CrMnNi6 (P4/mmm)

The starting structure is a calculated one from the Alexandria database (agm003774751).

How was it computed?
VASP relaxed the cell in PBEsol, with PBE PAW potentials (Cr_pv, Mn_pv, Ni), a 500 eV cutoff, Gaussian smearing of 0.1 eV. A copy was also relaxed with the machine-learned potential PET-OMat-S.

Computing times, on virtual CPUs of a shared Intel Xeon server
Method | k-points | One run
PBEsol (VASP) | 10×10×5 | not given
TPSS (VASP) | 10×10×5 | not given
PET-OMat-S | n/a | under 1 s on 1 CPU
PBEsol+DMFT (w2dynamics) | 12×12×6 | 17 min on 16 CPUs
One run is the wall time to compute the 8-atom cell from scratch, at fixed geometry with those k-points, plus any analysis of its bands, orbitals and charges, which differs between methods. DMFT's k-points and times are for primitive cells, which can have fewer atoms, and one run covers its bands and all the iterations of its loop.

The formation energy's elemental references include antiferromagnetic fcc Mn. The anisotropy is the energy with the spins across an axis, as a mean over such directions, less that with them along it. Here that axis is the crystal's main axis of symmetry. It is the spin-orbit part alone, with no dipolar or shape energy, for a perfectly ordered crystal at 0 K, from the magnetic force theorem on a finer k-mesh than the one listed (in the first method, 19×19×9). In tests on 17 metals, PBEsol gave the measured sign for 16, but came within a factor of two for only 10. Bulk CrMnNi6 was computed with parallel spins. At its relaxed geometry under PBEsol, one antiparallel start ends about 80 meV per magnetic atom higher, and no other order was tried.

Where are the atoms?
The crystal is tetragonal, P4/mmm (No. 123), with a = 3.493 Å, c = 7.001 Å. Its sites are Cr 1a (0, 0, 0); Mn 1b (0, 0, 1/2); Ni 1c (1/2, 1/2, 0), 1d (1/2, 1/2, 1/2), 4i (0, 1/2, 0.245).

What does the calculation predict?
Property | Method and value
Formation energy (eV/atom) | PBEsol gives −0.051, PET-OMat-S gives −0.070
Spin moment per atom (μB) | PBEsol gives 0.71
Volume per atom (Å³) | PBEsol gives 10.68, PET-OMat-S gives 11.14
Magnetocrystalline anisotropy (positive for an easy axis), in meV/atom | PBEsol gives −0.001

It has no band gap in PBEsol, and the states at the Fermi level are mainly Ni d and Cr d. GAM in the program VASP disagrees on the spin moment per atom, giving 0.89 μB. Dynamical mean-field theory (PBEsol+DMFT in w2dynamics; U = 4.5 eV and J = 0.7 eV on Cr d; U = 6 eV and J = 0.76 eV on Mn d; U = 8.5 eV and J = 0.93 eV on Ni d) describes the paramagnet at 600 K. Such results depend on U and J. The paramagnet is a metal whose carriers scatter off the localised d electrons of Mn, so no mass enhancement is given. It has unscreened d moments of up to 3.5 μB.

What is known of its stability?
At 0 K, PET-OMat-S finds no imaginary vibration in a supercell of 32 atoms.